Hf2PTe2 (R-3m)

This crystal was derived from Hf2PSe2 (R-3m) by replacing Se by Te.

Structure relaxed by r2SCAN+D3(BJ) in our DFT code. Relaxed separately: the hybrid HSE06+D3(BJ) (our DFT code) and rVV10 (our DFT code).

Computing times, on virtual CPUs of a shared AMD EPYC server
Method | k-points | One run
r2SCAN+D3(BJ) (our DFT code) | 11×11×11 | 87 s on 1 CPU
r2SCAN+D3(BJ) (VASP) | 11×11×11 | not given
rVV10 (our DFT code) | 11×11×11 | 53 s on 1 CPU
r2SCAN+D3(BJ)-ATM (our DFT code) | 11×11×11 | 60 s on 1 CPU
HISS+SOC (our DFT code) | 9×9×9 | 2.9 min on 16 CPUs
HSE06+D3(BJ) (our DFT code) | 9×9×9 | 42 s on 12 CPUs
One run is the wall time to compute the 5-atom cell from scratch, at fixed geometry with those k-points, plus any analysis of its bands, orbitals and charges, which differs between methods.

The formation energy's elemental references include orthorhombic P. HSE06+D3(BJ) (our DFT code): In tests on layered crystals, this functional made a layer's own lattice about 1% too small, and put the layers about 3% too close. HSE06+D3(BJ) tends to make a metal's bands too wide and its moments too large, so a GGA is often nearer to measurement. The density of states is a broadened average over interpolated bands, and can be 20% or more from the value at the Fermi level itself.

The crystal is trigonal (R-3m). Its primitive cell in extended XYZ format, in Å:
5
Lattice="3.7995 0 0 -1.8998 -3.2905 0 0 2.1937 -9.8466" pbc="T T T"
P 0 0 0
Te 1.9 -1.097 -3.267
Te 0 0 -6.579
Hf 1.9 1.097 -8.426
Hf 0 -2.194 -1.42

Formation energy (eV/atom): r2SCAN+D3(BJ) gives −1.187, HSE06+D3(BJ) gives −1.227, rVV10 gives −0.952
Volume per atom (Å³): r2SCAN+D3(BJ) gives 24.62, HSE06+D3(BJ) gives 22.98, rVV10 gives 25.39
Bulk modulus (GPa): rVV10 gives 45
Density of states at E_F (states/eV per atom): r2SCAN+D3(BJ) gives 0.31, HSE06+D3(BJ) gives 0.28, rVV10 gives 0.36
Shear modulus (GPa): rVV10 gives 27

It has no band gap in r2SCAN+D3(BJ), and the states at the Fermi level are mainly Hf d and Te p. It has none in HISS+SOC or HSE06+D3(BJ) either.

The measured lattice constant a is 3.7946 Å (Chen et al., 2016), while r2SCAN+D3(BJ) gives 3.800 Å. The measured lattice constant c is 29.14 Å (Chen et al., 2016), while r2SCAN+D3(BJ) gives 29.540 Å.

At 0 K, r2SCAN+D3(BJ) finds no imaginary vibration at the zone centre.